Relaxed structures: Sc4FeGa

Films of Sc4FeGa were cut with (001), (010) or (110) faces. Each has the bulk's composition, and bare surfaces. Indices refer to the conventional cell of the ordered crystal (C2/c). The in-plane lattice was held at the bulk's, and all atoms relaxed.

Sc4FeGa (C2/c), relaxed in PBEsol:
{"group": "C2/c", "cell": {"a": 7.802, "b": 11.515, "c": 5.512, "beta": 106.61}, "sites": [["Fe", "4e", 0, 0.0016, 0.75], ["Ga", "4e", 0, 0.3723, 0.25], ["Sc", "8f", 0.1069, 0.1664, 0.544], ["Sc", "8f", 0.2127, 0.4223, 0.8963]]}

The (001) surface of Sc4FeGa (C2/c), 10.6 Å film, relaxed in r2SCAN:
24
Lattice="6.9823 0.0075 0 -2.5817 6.4875 0 0 0 23.0985" pbc="T T F"
Sc -1.15 5.228 6.547
Sc 2.894 6.018 7.054
Fe 0.484 0.661 7.539
Ga 4.009 3.343 7.71
Sc 1.216 3.627 8.389
Sc 2.788 0.813 8.544
Sc 5.771 1.779 9.18
Sc -2.124 5.53 9.476
Fe 1.054 1.663 10.172
Ga 2.054 5.761 10.189
Sc 3.195 3.193 10.938
Sc 0.166 3.663 11.343
Sc 2.499 0.27 11.756
Sc 6.452 0.747 12.161
Fe 1.611 2.271 12.926
Ga 5.011 4.667 12.91
Sc 2.207 4.891 13.623
Sc 3.877 2.161 13.919
Sc -0.123 3.12 14.555
Sc 1.449 0.306 14.71
Ga 5.639 0.597 15.389
Fe 2.181 3.272 15.56
Sc 4.172 4.41 16.044
Sc 1.233 5.193 16.552

The (001) surface of Sc4FeGa (C2/c), 10.6 Å film, relaxed in PBEsol:
24
Lattice="6.9547 0 0 -2.5783 6.4591 0 0 0 23.0985" pbc="T T F"
Sc -1.168 5.218 6.665
Sc 2.862 5.957 7.182
Fe 0.477 0.665 7.66
Ga 3.965 3.349 7.824
Sc 1.166 3.555 8.413
Sc 2.788 0.798 8.6
Sc 5.722 1.747 9.247
Sc -2.11 5.505 9.572
Fe 1.05 1.629 10.211
Ga 2.045 5.696 10.204
Sc 3.171 3.161 10.922
Sc 0.141 3.65 11.334
Sc 2.51 0.262 11.765
Sc 6.433 0.751 12.177
Fe 1.6 2.282 12.888
Ga 4.982 4.675 12.895
Sc 2.182 4.865 13.527
Sc 3.883 2.165 13.852
Sc -0.138 3.114 14.498
Sc 1.485 0.356 14.686
Ga 5.64 0.563 15.275
Fe 2.173 3.246 15.439
Sc 4.164 4.413 15.916
Sc 1.24 5.153 16.433

The (010) surface of Sc4FeGa (C2/c), 11.5 Å film, relaxed in r2SCAN:
24
Lattice="5.6439 0.0601 0 -2.2013 7.5304 0 0 0 22.5906" pbc="T T F"
Sc 4.543 2.847 6.509
Sc 1.721 4.774 6.509
Ga 4.233 0.045 6.933
Sc 1.812 1.61 7.572
Sc -1.192 5.951 7.572
Fe 0.31 3.78 8.308
Fe 3.132 3.81 8.29
Sc 4.619 1.657 9.277
Sc 1.646 5.964 9.277
Ga 1.411 0.015 9.964
Sc 1.731 2.997 10.259
Sc -1.111 4.563 10.259
Sc 2.812 0.828 12.332
Sc 3.453 6.792 12.332
Ga 3.132 3.81 12.627
Sc -0.075 2.169 13.313
Sc 0.696 5.392 13.313
Fe 1.411 0.015 14.301
Fe 4.233 0.045 14.283
Sc 2.731 2.216 15.018
Sc 3.534 5.405 15.018
Ga 0.31 3.78 15.658
Sc 0 0.978 16.082
Sc 0.621 6.582 16.082

The (010) surface of Sc4FeGa (C2/c), 11.5 Å film, relaxed in PBEsol:
24
Lattice="5.5116 -0.0002 0 -2.2295 7.4768 0 0 0 22.5906" pbc="T T F"
Sc 4.394 2.782 6.52
Sc 1.644 4.695 6.52
Ga 4.134 0 6.974
Sc 1.708 1.578 7.581
Sc -1.182 5.899 7.581
Fe 0.263 3.738 8.328
Fe 3.019 3.738 8.31
Sc 4.454 1.595 9.306
Sc 1.583 5.881 9.306
Ga 1.378 0 9.94
Sc 1.645 2.937 10.289
Sc -1.118 4.54 10.289
Sc 2.752 0.802 12.302
Sc 3.286 6.675 12.302
Ga 3.019 3.738 12.65
Sc -0.058 2.143 13.285
Sc 0.584 5.334 13.285
Fe 1.378 0 14.281
Fe 4.134 0 14.263
Sc 2.689 2.16 15.01
Sc 3.349 5.316 15.01
Ga 0.263 3.738 15.617
Sc 0.003 0.956 16.071
Sc 0.523 6.52 16.071

The (110) surface of Sc4FeGa (C2/c), 12.5 Å film, relaxed in r2SCAN:
24
Lattice="5.6439 0.0327 0 -1.1006 6.8951 0 0 0 23.9401" pbc="T T F"
Sc 1.339 3.423 6.68
Ga 1.587 6.203 6.768
Sc 4.105 1.704 7.069
Sc 4.118 4.976 7.622
Sc 1.266 0.864 8.529
Fe -0.152 2.882 8.693
Fe 2.706 2.951 8.732
Sc 1.264 4.899 9.341
Sc 4.147 0.907 10.06
Sc 4.074 3.952 10.541
Sc 1.319 2.383 11.186
Ga -0.314 6.437 11.193
Ga 3.788 2.007 12.747
Sc 2.155 6.061 12.755
Sc -0.6 4.492 13.399
Sc 0.428 0.642 13.88
Sc 2.21 3.545 14.599
Fe 0.768 5.494 15.208
Fe 3.626 5.562 15.247
Sc 3.309 0.685 15.411
Sc 5 3.501 16.318
Sc -0.631 6.74 16.871
Ga 1.887 2.241 17.172
Sc 2.135 5.022 17.26

The (110) surface of Sc4FeGa (C2/c), 12.5 Å film, relaxed in PBEsol:
24
Lattice="5.5116 -0.0001 0 -1.1147 6.8648 0 0 0 23.9401" pbc="T T F"
Sc 1.231 3.284 6.713
Ga 1.312 6.075 6.732
Sc 3.918 1.569 7.112
Sc 3.938 4.871 7.588
Sc 1.152 0.787 8.562
Fe -0.218 2.824 8.735
Fe 2.582 2.862 8.762
Sc 1.185 4.862 9.326
Sc 3.979 0.855 10.101
Sc 3.927 3.931 10.544
Sc 1.228 2.38 11.171
Ga -0.321 6.408 11.219
Ga 3.665 1.971 12.721
Sc 2.116 5.999 12.769
Sc -0.583 4.448 13.397
Sc 0.48 0.66 13.839
Sc 2.159 3.517 14.614
Fe 0.762 5.517 15.178
Fe 3.562 5.555 15.205
Sc 3.307 0.728 15.378
Sc 4.917 3.508 16.352
Sc -0.575 6.81 16.828
Ga 2.032 2.304 17.208
Sc 2.113 5.095 17.227
